Computed properties of TiRh2Ni (P4/mmm)

The starting structure is a calculated one from the Alexandria database (agm002322089).

Method
The geometry is from r2SCAN (our DFT code, 500 eV cutoff) under symmetry constraints. Single-point runs followed with LDA+SOC (VASP). Values from the hybrid HSE06 (our DFT code) and PBEsol (our DFT code) follow a separate relaxation.

Computing times, on virtual CPUs of a shared Intel Xeon server
Method | k-points | One run
r2SCAN (our DFT code) | 9×9×10 | 54 s on 1 CPU
r2SCAN (VASP) | 9×9×10 | not given
PBEsol (our DFT code) | 9×9×10 | 30 s on 1 CPU
LDA+SOC (VASP) | 9×9×10 | not given
r2SCAN+rVV10 (our DFT code) | 9×9×10 | 32 s on 1 CPU
HSE06 (our DFT code) | 7×7×8 | 68 s on 2 CPUs
RPA@r2SCAN (VASP) | n/a | not given
One run is the wall time to compute the 4-atom cell from scratch, at fixed geometry with those k-points, plus any analysis of its bands, orbitals and charges, which differs between methods. The RPA's time for a cell covers about twenty starts of its program, on the primitive cell and several k-meshes, which count as one run.

The properties listed below are for a state with no moment on Ni. HSE06 tends to make a metal's bands too wide and its moments too large, so a GGA is often nearer to measurement. The density of states is a broadened average over interpolated bands, and can be 20% or more from the value at the Fermi level itself.

Structure
data_TiRh2Ni
_symmetry_space_group_name_H-M 'P4/mmm'
_symmetry_Int_Tables_number 123
_cell_length_a 3.829
_cell_length_b 3.829
_cell_length_c 3.584
_cell_angle_alpha 90
_cell_angle_beta 90
_cell_angle_gamma 90
loop_
_atom_site_label
_atom_site_fract_x
_atom_site_fract_y
_atom_site_fract_z
Ti1 0 0 0
Ni1 0.5 0.5 0
Rh1 0 0.5 0.5

Properties
Formation energy (eV/atom): r2SCAN gives −0.615, HSE06 gives −0.668, PBEsol gives −0.601
Volume per atom (Å³): r2SCAN gives 13.14, HSE06 gives 13.00, PBEsol gives 12.94
Bulk modulus (GPa): HSE06 gives 245, PBEsol gives 244
Density of states at E_F (states/eV per atom): r2SCAN gives 0.86, HSE06 gives 0.57, PBEsol gives 0.91, LDA+SOC gives 0.96
Shear modulus (GPa): PBEsol gives 128
Debye temperature from elasticity (K): PBEsol gives 505

It has no band gap in r2SCAN, and the states at the Fermi level are mainly Rh d and Ni d. It has none in HSE06 either. The machine-learned potential SevenNet-l3i5 disagrees on the shear modulus, giving 68 GPa.

Stability
At 0 K, r2SCAN finds no imaginary vibration at the zone centre, though the machine-learned potential SevenNet-l3i5 finds a vibration that is very soft or unstable. The RPA's numerical error is about 5 meV per atom in a crystal with a clear gap and 15 in one without, or at times three times that, so it doesn't resolve smaller differences. Its formation energies count from magnetic elements whose own energies can be 0.1 to 0.2 eV per atom off. In RPA@r2SCAN (VASP), at the r2SCAN geometry, this crystal's formation energy from the elements is −0.562 eV/atom.